Relaxed structures: Sn2GeSi

One point defect at a time was put into strained Sn2GeSi: Sn vacancy (next to 1 Ge and 3 Si); H interstitial. The perfect cell has 36 atoms. Its lattice was held, and the atoms relaxed.

Sn2GeSi (P3m1), under -0.75% of biaxial strain in the (0001) plane, relaxed in PBE (GPAW):
{"group": "P3m1", "cell": {"a": 4.295, "c": 7.135}, "sites": [["Ge", "1c", "2/3", "1/3", 0.0639], ["Si", "1a", 0, 0, 0.5632], ["Sn", "1a", 0, 0, 0.9326], ["Sn", "1c", "2/3", "1/3", 0.4403]]}

A neutral Sn vacancy (next to 1 Ge and 3 Si) in Sn2GeSi (P3m1), under -0.75% of biaxial strain in the (0001) plane, 36-atom cell, relaxed in PBE (GPAW):
{"group": "R3m", "cell": {"a": 12.885, "c": 21.406}, "sites": [["Ge", "3a", 0, 0, 0.0311], ["Ge", "3a", 0, 0, 0.2409], ["Ge", "3a", 0, 0, 0.5721], ["Ge", "18c", 0.002, 0.3277, 0.9058], ["Si", "9b", 0.1047, 0.2094, 0.0702], ["Si", "9b", 0.1098, 0.2195, 0.742], ["Si", "9b", 0.1103, 0.5551, 0.0728], ["Sn", "3a", 0, 0, 0.3665], ["Sn", "3a", 0, 0, 0.6969], ["Sn", "9b", 0.0948, 0.1897, 0.8664], ["Sn", "9b", 0.1094, 0.5547, 0.1964], ["Sn", "9b", 0.1098, 0.2196, 0.1944], ["Sn", "18c", 0.0029, 0.3346, 0.6992]]}

A neutral H interstitial in Sn2GeSi (P3m1), under -0.75% of biaxial strain in the (0001) plane, 36-atom cell, relaxed in PBE (GPAW):
37
Lattice="0 7.4391 7.1353 6.4425 3.7196 -7.1353 -6.4425 3.7196 -7.1353" pbc="T T T"
Sn 0.031 7.447 -13.805
Si 0.044 7.54 -11.176
Sn 0.507 5.252 -10.076
Ge -4.268 4.977 -7.575
Ge 4.328 4.989 -7.582
Ge -2.128 8.656 -7.588
Ge 2.19 8.693 -7.582
Ge 0.001 12.399 -7.563
Ge 0.077 5.004 -7.473
Sn -2.119 3.736 -6.671
Sn -2.176 11.142 -6.726
Sn 2.17 11.182 -6.669
Sn 2.217 3.728 -6.617
Sn -4.285 7.456 -6.642
Sn 0.042 7.495 -6.617
Sn 4.324 7.456 -6.632
Si -2.406 11.009 -4.12
Si -2.115 3.738 -4.027
Si 2.181 3.731 -3.995
Si 4.311 7.448 -3.992
Si -4.292 7.452 -4.004
Si 0.027 7.462 -3.995
Si 2.257 11.147 -4.04
H -1.121 11.751 -3.614
Sn -4.244 4.987 -3.136
Sn 0.033 4.978 -3.148
Sn 4.312 4.971 -3.125
Sn -2.149 8.627 -3.115
Sn 2.166 8.688 -3.125
Ge 0.02 4.971 -0.457
Ge 2.137 8.707 -0.453
Ge -2.119 8.693 -0.44
Sn 0.02 7.439 0.493
Si 0.013 7.436 3.131
Sn 0.014 4.968 4.016
Sn -2.098 8.71 4
Sn 2.102 8.704 4.02
